Computed properties of Mg2CoCu (Fm-3m)

This crystal was derived from Mg2RhCu (Fm-3m) by replacing Rh by Co.

Structure relaxed by r2SCAN in our DFT code. Also run on that structure: RPA@r2SCAN (VASP). Relaxed separately: the hybrid HSE06 (our DFT code) and PBEsol (Quantum ESPRESSO).

Computing times, on virtual CPUs of a shared AMD EPYC server
Method | k-points | One run
r2SCAN (our DFT code) | 10×10×10 | 19 s on 1 CPU
r2SCAN (VASP) | 10×10×10 | not given
PBEsol (Quantum ESPRESSO) | 10×10×10 | not given
r2SCAN (our DFT code, second run) | 10×10×10 | 14 s on 1 CPU
OFR2 (VASP) | 10×10×10 | not given
HSE06 (our DFT code) | 8×8×8 | 37 s on 2 CPUs
RPA@r2SCAN (VASP) | n/a | not given
One run is the wall time to compute the 4-atom cell from scratch, at fixed geometry with those k-points, plus any analysis of its bands, orbitals and charges, which differs between methods. The RPA's time for a cell covers about twenty starts of its program, on the primitive cell and several k-meshes, which count as one run.

The properties listed below are for a state without spin. A further run found that under PBEsol a magnetic state lies lower, so the missing moment comes from the set-up and isn't that functional's prediction. Bulk Mg2CoCu was computed without spin, since parallel spins gain little or nothing in it. At its relaxed geometry under PBEsol, an antiparallel start keeps its moments and ends about 20 meV per magnetic atom lower, so the moment, gap and stability given are not the ground state's. The RPA's numerical error is about 5 meV per atom in a crystal with a clear gap and 15 in one without, or at times three times that, so it doesn't resolve smaller differences. Its formation energies count from magnetic elements whose own energies can be 0.1 to 0.2 eV per atom off. HSE06 tends to make a metal's bands too wide and its moments too large, so a GGA is often nearer to measurement. The density of states is a broadened average over interpolated bands, and can be 20% or more from the value at the Fermi level itself.

The crystal is cubic (Fm-3m). Its primitive cell in fractional coordinates:
a, b, c = 4.308, 4.308, 4.308 Å; α, β, γ = 60°, 60°, 60°
Mg 0.25 0.25 0.25
Mg 0.75 0.75 0.75
Cu 0.5 0.5 0.5
Co 0 0 0

Formation energy (eV/atom): r2SCAN gives 0.186, HSE06 gives 0.242, PBEsol gives 0.133, RPA@r2SCAN gives 0.101
Volume per atom (Å³): r2SCAN gives 14.13, HSE06 gives 14.25, PBEsol gives 13.98
Bulk modulus (GPa): HSE06 gives 86
Density of states at E_F (states/eV per atom): r2SCAN gives 0.55, HSE06 gives 0.41, PBEsol gives 0.59
Shear modulus (GPa): HSE06 gives 46
Debye temperature from elasticity (K): HSE06 gives 416
Highest phonon at Γ (cm⁻¹): HSE06 gives 312

It has no band gap in r2SCAN, and the states at the Fermi level are mainly Co d. It has none in HSE06 either. The machine-learned potential MACE-MPA-0 disagrees on the shear modulus, giving 28 GPa.

At 0 K, HSE06 finds no imaginary vibration at the zone centre. In r2SCAN it is unstable against its elements, as long as it has no moment.